Relaxed structures: URhIn

Biaxial strain was applied to URhIn in the (0001) plane. Positive strain is tensile. Indices refer to the conventional cell of the ordered crystal (P-62m). The atoms and the rest of the lattice relaxed, so that the only stress is the imposed one.

URhIn (P-62m), +0.5% biaxial strain in the (0001) plane, spin-polarized, relaxed in PBEsol:
{"group": "P-62m", "cell": {"a": 7.156, "c": 4.081}, "sites": [["In", "3f", 0, 0.2475, 0], ["Rh", "1b", 0, 0, 0.5], ["Rh", "2c", "1/3", "2/3", 0], ["U", "3g", 0, 0.5821, 0.5]]}

URhIn (P-62m), +1% biaxial strain in the (0001) plane, spin-polarized, relaxed in PBEsol:
{"group": "P-62m", "cell": {"a": 7.191, "c": 4.051}, "sites": [["In", "3f", 0, 0.2482, 0], ["Rh", "1b", 0, 0, 0.5], ["Rh", "2c", "1/3", "2/3", 0], ["U", "3g", 0, 0.5829, 0.5]]}

URhIn (P-62m), +1.5% biaxial strain in the (0001) plane, spin-polarized, relaxed in PBEsol:
{"group": "P-62m", "cell": {"a": 7.227, "c": 4.019}, "sites": [["In", "3f", 0, 0.249, 0], ["Rh", "1b", 0, 0, 0.5], ["Rh", "2c", "1/3", "2/3", 0], ["U", "3g", 0, 0.5837, 0.5]]}

URhIn (P-62m), +1.5% biaxial strain in the (0001) plane, other dimensions held, spin-polarized, relaxed in PBEsol:
{"group": "P-62m", "cell": {"a": 7.227, "c": 4.11}, "sites": [["In", "3f", 0, 0.2477, 0], ["Rh", "1b", 0, 0, 0.5], ["Rh", "2c", "1/3", "2/3", 0], ["U", "3g", 0, 0.5826, 0.5]]}
